Mg4In2AsPN8 (Pm)

Mg4In2AsPN8 was built from Zn2InPN4 (Pmn21) by replacing 50% of the P by As in an ordered pattern, then replacing Zn by Mg.

Structure relaxed by HSE06 in the program VASP. Relaxed separately: r2SCAN (VASP) and the machine-learned potential PET-OMat-S.

Computing times, on virtual CPUs of a shared Intel Xeon server
Method | k-points | One run
HSE06 (VASP) | 3×3×3 | 11 min on 16 CPUs
r2SCAN (VASP) | 4×5×5 | 4.5 min on 4 CPUs
mBEEF (VASP) | 4×5×5 | 10 min on 2 CPUs
rSCAN (VASP) | 4×5×5 | 13 min on 2 CPUs
PET-OMat-S | n/a | under 1 s on 1 CPU
One run is the wall time to compute the 16-atom cell from scratch, at fixed geometry with those k-points, plus any analysis of its bands, orbitals and charges, which differs between methods. Semilocal runs correct the energies, forces and stresses of HSE06 (VASP) for a coarse k-mesh, and a single run's time leaves them out.

The formation energy's elemental references include orthorhombic P. The HSE06 k-mesh is coarse, which can put its gap about 0.05 eV off.

The crystal is monoclinic (Pm). Its primitive cell in extended XYZ format, in Å:
16
Lattice="6.5059 0 0 0 5.7184 0.0063 0 0.0062 5.2718" pbc="T T T"
N 0 3.584 0.494
N 3.253 2.269 3.131
N 0 1.778 3.474
N 3.253 3.917 0.994
N 1.454 0.992 0.595
N 1.917 4.671 3.222
N 5.052 0.992 0.595
N 4.589 4.671 3.222
As 0 1.863 5.258
P 3.253 3.858 2.64
Mg 1.651 4.745 0.032
Mg 1.682 0.959 2.665
Mg 4.855 4.745 0.032
Mg 4.824 0.959 2.665
In 0 3.751 2.661
In 3.253 2.031 0.02

Mg has 4 N at 2.04 to 2.10 Å; In has 4 N at 2.12 to 2.20 Å; As has 4 N at 1.79 to 1.80 Å.

Band gap (eV): HSE06 gives 3.10, r2SCAN gives 2.20
Formation energy (eV/atom): HSE06 gives −0.619, r2SCAN gives −0.743, PET-OMat-S gives −0.564
Volume per atom (Å³): HSE06 gives 12.26, r2SCAN gives 12.32, PET-OMat-S gives 12.70
Bulk modulus (GPa): PET-OMat-S gives 133
Harmonic-mean electron mass (m_e): r2SCAN gives 0.253

In HSE06 the gap is nearly direct; the conduction edge is mainly N s and In s.

At 0 K, PET-OMat-S finds no imaginary vibration in a supercell of 32 atoms.